Crystal record: Cs2MnO2 (Ibam)

The starting structure is that of K2CdO2 (Pbcn), with Cd replaced by Mn, and K replaced by Cs.

VASP relaxed the atoms and the lattice in PBE+U, with PBE PAW potentials (O, Mn_pv, Cs_sv), a 520 eV cutoff, Gaussian smearing of 0.05 eV, U = 3.9 eV on Mn d and 2×3×4 k-points along the computed cell's own vectors. r2SCAN was run once at that geometry, with no U, from the same starting spins. The spins are collinear and spin–orbit coupling is left out, so no moment has an orbital part. An atom's moment is the part within a sphere round it, so the atoms' moments needn't add up to the cell's. In a test, such moments on V to Ni lay typically 0.2 to 0.4 μB from measured ordered moments. In a test, a search of spin orders like the one below ended with antiparallel spins for three in four known antiferromagnets, and with parallel ones for seven in eight ferromagnets.

Computing times, on virtual CPUs of a shared Intel Xeon server
Method | k-points | Work | Runs | Total CPU time
PBE+U (VASP) | 2×3×4 | 1 cell of 20 atoms, relaxed | 15 | 6 h
r2SCAN (VASP) | 2×3×4 | 1 cell of 20 atoms, fixed geometry | 1 | 71 min
A total includes any relaxation, mostly from another method's geometry, and further runs for band edges, spin states, other properties or references, whose cells and meshes can differ.

The atoms moved far, or the cell changed much in shape, as it relaxed. So its bonds may not be those of the starting structure. The PBE+U formation energy is against the pure elements, each relaxed by the same method but with no U on Mn. It includes the fitted corrections of Wang et al. (2021) that the Materials Project uses: −0.687 eV for each O and −1.668 eV for each Mn. In a test on known compounds, such values lay typically 0.05 eV per atom from measured enthalpies, and over 0.18 in one case of ten. It doesn't show whether the crystal is stable against other compounds.

Net spin moment of the 20-atom cell: PBE+U gives 0.00 μB, r2SCAN gives 0.00 μB
Formation energy: PBE+U gives −1.555 eV/atom
Volume: PBE+U gives 24.93 Å³ per atom

In PBE+U the state given has antiparallel spins that cancel, and a gap at the computed k-points. Its spins started with sizes of 5 μB on Mn. The crystal was first relaxed from a start with parallel spins, and two other patterns of signs were then tried at that geometry. The lower lay 68 meV per atom of Mn below the first state, so it was relaxed in its turn and is the one given. The first had parallel spins, with a net moment of 20.00 μB for this cell. An order that wasn't tried may lie lower. The relaxation kept the symmetry of the atoms and their starting spins. Any distortions of under 0.02 Å were then averaged out. The crystal started in the space group Pbcn and ended in Ibam. That change may belong to this one state at 0 K, and need not be seen in a sample.

The crystal is orthorhombic (Ibam). Its 20-atom cell in fractional coordinates:
a, b, c = 11.249, 7.919, 5.597 Å; α, β, γ = 90°, 90°, 90°
O 0.0916 0.8502 0.5
O 0.0916 0.1498 0
O 0.4084 0.3502 0.5
O 0.5916 0.6498 0.5
O 0.9084 0.1498 0.5
O 0.9084 0.8502 0
O 0.4084 0.6498 0
O 0.5916 0.3502 0
Mn 0.5 0.5 0.25
Mn 0.5 0.5 0.75
Mn 0 0 0.25
Mn 0 0 0.75
Cs 0.3518 0.8314 0.5
Cs 0.8518 0.6686 0.5
Cs 0.3518 0.1686 0
Cs 0.8518 0.3314 0
Cs 0.6482 0.1686 0.5
Cs 0.1482 0.3314 0.5
Cs 0.1482 0.6686 0
Cs 0.6482 0.8314 0

Spin moments in μB, in the same order of atoms:
PBE+U: 0.00 0.00 0.00 0.00 0.00 0.00 0.00 0.00 4.46 −4.46 −4.46 4.46 0.00 0.00 0.00 0.00 0.00 0.00 0.00 0.00
r2SCAN: 0.00 0.00 0.00 0.00 0.00 0.00 0.00 0.00 4.29 −4.29 −4.29 4.29 0.00 0.00 0.00 0.00 0.00 0.00 0.00 0.00